Relaxed structures: AuCu3

In AuCu3, every Au atom was replaced by Li, As or Ag. Each began in the structure of AuCu3, and the atoms and the lattice relaxed within its symmetry.

AuCu3 (Pm-3m), relaxed in PBEsol (GPAW):
{"group": "Pm-3m", "cell": {"a": 3.731}, "sites": [["Au", "1a", 0, 0, 0], ["Cu", "3c", 0, 0.5, 0.5]]}

AuCu3 (Pm-3m), relaxed in rev-vdW-DF2 (VASP):
{"group": "Pm-3m", "cell": {"a": 3.754}, "sites": [["Au", "1a", 0, 0, 0], ["Cu", "3c", 0, 0.5, 0.5]]}

AuCu3 (Pm-3m), relaxed in r2SCAN (GPAW):
{"group": "Pm-3m", "cell": {"a": 3.752}, "sites": [["Au", "1a", 0, 0, 0], ["Cu", "3c", 0, 0.5, 0.5]]}

AuCu3 (Pm-3m), relaxed in OFR2 (VASP):
{"group": "Pm-3m", "cell": {"a": 3.716}, "sites": [["Au", "1a", 0, 0, 0], ["Cu", "3c", 0, 0.5, 0.5]]}

AuCu3 (Pm-3m), relaxed in WC (SIESTA):
{"group": "Pm-3m", "cell": {"a": 3.722}, "sites": [["Au", "1a", 0, 0, 0], ["Cu", "3c", 0, 0.5, 0.5]]}

LiCu3 (Pm-3m), relaxed in PBEsol (GPAW):
{"group": "Pm-3m", "cell": {"a": 3.592}, "sites": [["Cu", "3c", 0, 0.5, 0.5], ["Li", "1a", 0, 0, 0]]}

LiCu3 (Pm-3m), relaxed in rev-vdW-DF2 (VASP):
{"group": "Pm-3m", "cell": {"a": 3.619}, "sites": [["Cu", "3c", 0, 0.5, 0.5], ["Li", "1a", 0, 0, 0]]}

LiCu3 (Pm-3m), relaxed in r2SCAN (GPAW):
{"group": "Pm-3m", "cell": {"a": 3.603}, "sites": [["Cu", "3c", 0, 0.5, 0.5], ["Li", "1a", 0, 0, 0]]}

LiCu3 (Pm-3m), relaxed in OFR2 (VASP):
{"group": "Pm-3m", "cell": {"a": 3.575}, "sites": [["Cu", "3c", 0, 0.5, 0.5], ["Li", "1a", 0, 0, 0]]}

LiCu3 (Pm-3m), relaxed in WC (SIESTA):
{"group": "Pm-3m", "cell": {"a": 3.566}, "sites": [["Cu", "3c", 0, 0.5, 0.5], ["Li", "1a", 0, 0, 0]]}

AsCu3 (Pm-3m), relaxed in PBEsol (GPAW):
{"group": "Pm-3m", "cell": {"a": 3.699}, "sites": [["As", "1a", 0, 0, 0], ["Cu", "3c", 0, 0.5, 0.5]]}

AsCu3 (Pm-3m), relaxed in rev-vdW-DF2 (VASP):
{"group": "Pm-3m", "cell": {"a": 3.735}, "sites": [["As", "1a", 0, 0, 0], ["Cu", "3c", 0, 0.5, 0.5]]}

AsCu3 (Pm-3m), relaxed in r2SCAN (GPAW):
{"group": "Pm-3m", "cell": {"a": 3.719}, "sites": [["As", "1a", 0, 0, 0], ["Cu", "3c", 0, 0.5, 0.5]]}

AsCu3 (Pm-3m), relaxed in OFR2 (VASP):
{"group": "Pm-3m", "cell": {"a": 3.694}, "sites": [["As", "1a", 0, 0, 0], ["Cu", "3c", 0, 0.5, 0.5]]}

AsCu3 (Pm-3m), relaxed in WC (SIESTA):
{"group": "Pm-3m", "cell": {"a": 3.703}, "sites": [["As", "1a", 0, 0, 0], ["Cu", "3c", 0, 0.5, 0.5]]}

AgCu3 (Pm-3m), relaxed in PBEsol (GPAW):
{"group": "Pm-3m", "cell": {"a": 3.715}, "sites": [["Ag", "1a", 0, 0, 0], ["Cu", "3c", 0, 0.5, 0.5]]}

AgCu3 (Pm-3m), relaxed in rev-vdW-DF2 (VASP):
{"group": "Pm-3m", "cell": {"a": 3.747}, "sites": [["Ag", "1a", 0, 0, 0], ["Cu", "3c", 0, 0.5, 0.5]]}

AgCu3 (Pm-3m), relaxed in r2SCAN (GPAW):
{"group": "Pm-3m", "cell": {"a": 3.738}, "sites": [["Ag", "1a", 0, 0, 0], ["Cu", "3c", 0, 0.5, 0.5]]}

AgCu3 (Pm-3m), relaxed in OFR2 (VASP):
{"group": "Pm-3m", "cell": {"a": 3.706}, "sites": [["Ag", "1a", 0, 0, 0], ["Cu", "3c", 0, 0.5, 0.5]]}

AgCu3 (Pm-3m), relaxed in WC (SIESTA):
{"group": "Pm-3m", "cell": {"a": 3.71}, "sites": [["Ag", "1a", 0, 0, 0], ["Cu", "3c", 0, 0.5, 0.5]]}

LiCu3 (Pm-3m), held on the lattice of AuCu3, relaxed in PBEsol (GPAW):
{"group": "Pm-3m", "cell": {"a": 3.731}, "sites": [["Cu", "3c", 0, 0.5, 0.5], ["Li", "1a", 0, 0, 0]]}

LiCu3 (Pm-3m), held on the lattice of AuCu3, relaxed in rev-vdW-DF2 (VASP):
{"group": "Pm-3m", "cell": {"a": 3.754}, "sites": [["Cu", "3c", 0, 0.5, 0.5], ["Li", "1a", 0, 0, 0]]}

LiCu3 (Pm-3m), held on the lattice of AuCu3, relaxed in r2SCAN (GPAW):
{"group": "Pm-3m", "cell": {"a": 3.752}, "sites": [["Cu", "3c", 0, 0.5, 0.5], ["Li", "1a", 0, 0, 0]]}

LiCu3 (Pm-3m), held on the lattice of AuCu3, relaxed in OFR2 (VASP):
{"group": "Pm-3m", "cell": {"a": 3.716}, "sites": [["Cu", "3c", 0, 0.5, 0.5], ["Li", "1a", 0, 0, 0]]}

LiCu3 (Pm-3m), held on the lattice of AuCu3, relaxed in WC (SIESTA):
{"group": "Pm-3m", "cell": {"a": 3.722}, "sites": [["Cu", "3c", 0, 0.5, 0.5], ["Li", "1a", 0, 0, 0]]}
